Relaxed structures: Rb2TlInI4

In Rb2TlInI4, one I atom in 16 (next to 2 In, 3 Rb and 1 Tl) was replaced by Se, Br or Te. All runs used one cell of 32 atoms, in which the atoms and the lattice relaxed.

Rb2TlInI4 (P2/m), relaxed in HSE06:
{"group": "P2/m", "cell": {"a": 8.903, "b": 5.141, "c": 8.905, "beta": 109.47}, "sites": [["I", "2m", 0.2471, 0, 0.7383], ["I", "2n", 0.2552, 0.5, 0.2624], ["In", "1g", 0.5, 0, 0.5], ["Rb", "1a", 0, 0, 0], ["Rb", "1e", 0.5, 0.5, 0], ["Tl", "1f", 0, 0.5, 0.5]]}

Rb2TlInI4 (P2/m), relaxed in PBEsol:
{"group": "P2/m", "cell": {"a": 8.664, "b": 5.004, "c": 8.691, "beta": 109.42}, "sites": [["I", "2m", 0.2461, 0, 0.7347], ["I", "2n", 0.2566, 0.5, 0.2661], ["In", "1g", 0.5, 0, 0.5], ["Rb", "1a", 0, 0, 0], ["Rb", "1e", 0.5, 0.5, 0], ["Tl", "1f", 0, 0.5, 0.5]]}

Rb2TlInI4 (P2/m), relaxed in r2SCAN:
{"group": "P2/m", "cell": {"a": 8.839, "b": 5.103, "c": 8.848, "beta": 109.45}, "sites": [["I", "2m", 0.2468, 0, 0.7377], ["I", "2n", 0.2553, 0.5, 0.263], ["In", "1g", 0.5, 0, 0.5], ["Rb", "1a", 0, 0, 0], ["Rb", "1e", 0.5, 0.5, 0], ["Tl", "1f", 0, 0.5, 0.5]]}

Se substituting for I (next to 2 In, 3 Rb and 1 Tl) in Rb2TlInI4 (P2/m), 1 in 16, spin-polarized, relaxed in HSE06:
32
Lattice="5.8796 0 8.3266 -2.9509 10.2679 8.3225 -2.9509 -10.2679 8.3225" pbc="T T T"
Rb -1.402 2.567 4.147
Rb -1.481 -2.569 4.19
I 0.179 0.02 6.22
Tl 1.489 -2.553 8.313
Rb -2.942 -0.006 8.315
Rb -2.942 5.14 8.315
Tl 1.421 2.567 8.357
I 2.791 -5.15 10.45
I -1.408 -2.627 10.429
I 2.867 0.019 10.393
I -1.358 2.567 10.417
I 2.867 5.115 10.393
I -1.408 7.761 10.429
Se -1.14 -7.701 10.78
In -0.177 -9.881 12.185
In -0.177 -5.521 12.185
Rb -4.432 -2.565 12.512
Rb -4.349 2.567 12.465
In 0.021 -0.054 12.557
In 0.021 5.188 12.557
I 1.265 -7.701 14.28
I -2.772 -5.154 14.542
I 1.37 2.567 14.509
I 1.374 -2.565 14.565
I -2.882 0.01 14.632
I -2.882 5.124 14.632
I 1.374 7.699 14.565
Tl -1.462 -2.581 16.635
Rb 2.923 -10.206 16.658
Rb 2.923 -5.196 16.658
Tl -1.628 2.567 16.834
I -0.16 0.016 18.772

Se substituting for I (next to 2 In, 3 Rb and 1 Tl) in Rb2TlInI4 (P2/m), 1 in 16, spin-polarized, relaxed in PBEsol:
32
Lattice="5.7433 0 8.0838 -2.8818 9.9759 8.0793 -2.8818 -9.9759 8.0793" pbc="T T T"
Rb -1.359 2.494 4.017
Rb -1.443 -2.499 4.076
I 0.207 0.015 6.043
Rb -2.85 -9.839 8.138
Rb -2.85 -5.125 8.138
Tl 1.463 -2.482 8.073
Tl 1.424 2.494 8.103
I 2.711 -4.985 10.138
I -1.342 -2.551 10.147
I 2.765 0.01 10.091
I -1.305 2.494 10.118
I 2.765 4.978 10.091
I -1.342 7.539 10.147
Se -1.139 -7.482 10.429
In -0.168 -9.67 11.848
In -0.168 -5.294 11.848
Rb -4.252 2.494 12.1
Rb -4.325 -2.489 12.155
In 0.01 -0.042 12.176
In 0.01 5.029 12.176
I 1.221 -7.482 13.871
I -2.675 -5.003 14.122
I 1.297 -2.601 14.09
I 1.308 2.494 14.075
I 1.297 7.589 14.09
I -2.774 0.009 14.21
I -2.774 4.979 14.21
Rb 2.85 -0.038 16.125
Rb 2.85 5.026 16.125
Tl -1.419 -2.506 16.153
Tl -1.632 2.494 16.369
I -0.171 -0.003 18.217

Se substituting for I (next to 2 In, 3 Rb and 1 Tl) in Rb2TlInI4 (P2/m), 1 in 16, spin-polarized, relaxed in r2SCAN:
32
Lattice="5.833 0 8.2528 -2.9351 10.1917 8.2541 -2.9351 -10.1917 8.2541" pbc="T T T"
Rb -1.401 2.548 4.113
Rb -1.473 -2.554 4.159
I 0.176 0.02 6.168
Tl 1.479 -2.53 8.244
Rb -2.92 -10.073 8.291
Rb -2.92 -5.215 8.291
Tl 1.422 2.548 8.281
I -1.402 -2.611 10.344
I 2.832 0.013 10.31
I -1.343 2.548 10.33
I 2.832 5.082 10.31
I -1.402 7.707 10.344
I 2.763 -5.109 10.355
Se -1.165 -7.644 10.665
In -0.192 -9.82 12.069
In -0.192 -5.467 12.069
Rb -4.408 -2.542 12.414
Rb -4.323 2.548 12.361
In 0.013 -0.063 12.452
In 0.013 5.159 12.452
I 1.249 -7.644 14.161
I -2.759 -5.116 14.422
I 1.349 -2.594 14.437
I 1.334 2.548 14.392
I 1.349 7.69 14.437
I -2.857 0.008 14.51
I -2.857 5.088 14.51
Tl -1.456 -2.566 16.498
Rb 2.902 -0.017 16.492
Rb 2.902 5.113 16.492
Tl -1.636 2.548 16.688
I -0.172 0.013 18.609

Br substituting for I (next to 2 In, 3 Rb and 1 Tl) in Rb2TlInI4 (P2/m), 1 in 16, relaxed in HSE06:
32
Lattice="5.9091 0 8.3697 -2.9645 10.2503 8.3647 -2.9645 -10.2503 8.3647" pbc="T T T"
Rb -1.373 2.563 4.123
Rb -1.485 -2.577 4.192
I 0.082 -0.001 6.304
Rb -2.902 -10.163 8.434
Rb -2.902 -5.213 8.434
Tl 1.483 -2.538 8.365
Tl 1.47 2.563 8.38
Br -1.468 -7.688 10.439
I 2.842 -5.131 10.441
I 2.872 0.006 10.445
I 2.872 5.119 10.445
I -1.396 -2.556 10.5
I -1.392 2.563 10.492
I -1.396 7.681 10.5
In -0.041 -10.195 12.509
In -0.041 -5.181 12.509
Rb -4.434 2.563 12.546
Rb -4.45 -2.548 12.557
In 0.004 0.002 12.557
In 0.004 5.123 12.557
I 1.375 -7.688 14.589
I 1.36 -2.666 14.583
I 1.364 2.563 14.597
I 1.36 7.792 14.583
I -2.883 -5.124 14.668
I -2.858 0.004 14.671
I -2.858 5.121 14.671
Tl -1.481 -2.587 16.73
Rb 2.918 -0.021 16.71
Rb 2.918 5.147 16.71
Tl -1.58 2.563 16.798
I -0.122 0.006 18.806

Br substituting for I (next to 2 In, 3 Rb and 1 Tl) in Rb2TlInI4 (P2/m), 1 in 16, relaxed in PBEsol:
32
Lattice="5.7731 0 8.1529 -2.8867 9.9773 8.1413 -2.8867 -9.9773 8.1413" pbc="T T T"
Rb -1.348 2.494 4.023
I 0.111 -0.001 6.147
Tl 1.456 -2.474 8.145
Rb -2.821 -9.895 8.21
Rb -2.821 -5.071 8.21
Tl 1.442 2.494 8.157
Br -1.389 -7.483 10.193
I 2.758 -4.993 10.158
I -1.324 -2.485 10.235
I 2.786 0.007 10.161
I -1.323 2.494 10.227
I 2.786 4.982 10.161
I -1.324 7.473 10.235
In -0.045 -9.896 12.159
In -0.045 -5.07 12.159
Rb 4.326 -2.507 12.232
In 0.016 -0.008 12.228
Rb -4.316 2.494 12.21
In 0.016 4.997 12.228
I 1.332 -7.483 14.2
I 1.31 -2.61 14.182
I 1.305 2.494 14.218
I 1.31 7.599 14.182
I -2.776 -4.987 14.288
I -2.749 0 14.285
I -2.749 4.989 14.285
Tl -1.431 -2.514 16.287
Rb 2.859 -0.028 16.269
Rb 2.859 5.016 16.269
Tl -1.525 2.494 16.351
I -0.129 0.005 18.299
Rb 1.439 -2.482 20.373

Br substituting for I (next to 2 In, 3 Rb and 1 Tl) in Rb2TlInI4 (P2/m), 1 in 16, relaxed in r2SCAN:
32
Lattice="5.8699 0 8.3094 -2.9433 10.1772 8.3033 -2.9433 -10.1772 8.3033" pbc="T T T"
Rb -1.36 2.544 4.096
Rb -1.472 -2.558 4.163
I 0.085 -0.002 6.265
Tl 1.475 -2.521 8.307
Tl 1.464 2.544 8.318
Rb -2.878 -10.091 8.373
Rb -2.878 -5.175 8.373
Br -1.448 -7.633 10.36
I 2.821 -5.093 10.368
I -1.38 -2.534 10.424
I 2.854 0.007 10.367
I -1.38 2.544 10.412
I 2.854 5.082 10.367
I -1.38 7.623 10.424
In -0.047 -10.107 12.408
In -0.047 -5.159 12.408
Rb -4.416 -2.531 12.466
In 0.007 0.002 12.465
Rb -4.399 2.544 12.456
In 0.007 5.087 12.465
I 1.367 -7.633 14.484
I 1.347 -2.665 14.471
I 1.35 2.544 14.491
I 1.347 7.754 14.471
I -2.858 -5.087 14.568
I -2.829 0.003 14.566
I -2.829 5.085 14.566
Tl -1.468 -2.568 16.61
Rb 2.893 -0.027 16.584
Rb 2.893 5.116 16.584
Tl -1.579 2.544 16.689
I -0.123 0.004 18.671

Te substituting for I (next to 2 In, 3 Rb and 1 Tl) in Rb2TlInI4 (P2/m), 1 in 16, spin-polarized, relaxed in HSE06:
32
Lattice="5.905 0 8.3463 -2.9692 10.2645 8.3461 -2.9692 -10.2645 8.3461" pbc="T T T"
Rb -1.478 -2.557 4.198
Rb -1.48 2.566 4.198
I 0.163 0.011 6.26
Tl 1.481 -2.565 8.342
Tl 1.425 2.566 8.378
I 2.859 0.01 10.419
I -1.384 2.566 10.436
I 2.859 5.123 10.419
I 2.827 -5.127 10.477
I -1.414 -2.624 10.455
I -1.414 7.756 10.455
Te -1.175 -7.698 10.748
In -0.1 -10.021 12.338
In -0.1 -5.375 12.338
Rb -4.447 -2.576 12.545
Rb -4.389 2.566 12.503
In -0.004 -0.041 12.561
In -0.004 5.174 12.561
I 1.273 -7.698 14.345
I 1.375 2.566 14.536
I -2.806 -5.144 14.606
I 1.359 -2.565 14.568
I 1.359 7.698 14.568
I -2.905 0.007 14.666
I -2.905 5.125 14.666
Rb 2.903 -10.223 16.671
Rb 2.903 -5.174 16.671
Tl -1.488 -2.567 16.688
Rb 2.936 -0.015 16.682
Rb 2.936 5.147 16.682
Tl -1.559 2.566 16.813
I -0.143 -0.005 18.823

Te substituting for I (next to 2 In, 3 Rb and 1 Tl) in Rb2TlInI4 (P2/m), 1 in 16, spin-polarized, relaxed in PBEsol:
32
Lattice="5.7738 0 8.1106 -2.8948 9.9866 8.1044 -2.8948 -9.9866 8.1044" pbc="T T T"
Rb -1.437 -2.488 4.083
Rb -1.436 2.497 4.064
I 0.2 0.01 6.08
Tl 1.458 -2.499 8.105
Tl 1.432 2.497 8.129
I 2.761 0.001 10.12
I -1.323 2.497 10.149
I 2.761 4.992 10.12
I 2.747 -4.972 10.171
I -1.341 -2.55 10.175
I -1.341 7.544 10.175
Te -1.149 -7.49 10.424
In -0.09 -9.817 11.997
In -0.09 -5.163 11.997
Rb -4.293 2.497 12.143
Rb -4.332 -2.505 12.187
In -0.007 -0.022 12.19
In -0.007 5.015 12.19
I 1.226 -7.49 13.939
I 1.301 -2.557 14.118
I 1.327 2.497 14.105
I 1.301 7.551 14.118
I -2.694 -5.003 14.184
I -2.791 0.01 14.248
I -2.791 4.983 14.248
Rb 2.867 -9.899 16.224
Rb 2.867 -5.081 16.224
Tl -1.437 -2.495 16.209
Rb 2.871 -0.029 16.187
Rb 2.871 5.022 16.187
Tl -1.537 2.497 16.344
I -0.148 -0.022 18.275

Te substituting for I (next to 2 In, 3 Rb and 1 Tl) in Rb2TlInI4 (P2/m), 1 in 16, spin-polarized, relaxed in r2SCAN:
32
Lattice="5.8666 0 8.2813 -2.9502 10.1962 8.2813 -2.9502 -10.1962 8.2813" pbc="T T T"
Rb -1.467 -2.541 4.171
Rb -1.476 2.549 4.166
I 0.169 0.013 6.211
Tl 1.476 -2.549 8.28
Rb -2.946 -0.016 8.271
Tl 1.433 2.549 8.31
Rb -2.946 5.114 8.271
I 2.829 0.004 10.345
I 2.829 5.094 10.345
I 2.808 -5.091 10.392
I -1.402 -2.614 10.376
I -1.364 2.549 10.357
I -1.402 7.712 10.376
Te -1.188 -7.647 10.643
In -0.109 -9.962 12.225
In -0.109 -5.332 12.225
Rb -4.358 2.549 12.407
Rb -4.417 -2.557 12.452
In -0.006 -0.044 12.466
In -0.006 5.142 12.466
I 1.263 -7.647 14.234
I 1.354 2.549 14.427
I -2.781 -5.111 14.492
I 1.348 -2.559 14.457
I 1.348 7.657 14.457
I -2.878 0.006 14.556
I -2.878 5.092 14.556
Rb 2.885 -10.128 16.55
Rb 2.885 -5.166 16.55
Tl -1.474 -2.549 16.561
Tl -1.551 2.549 16.674
I -0.143 -0.007 18.673
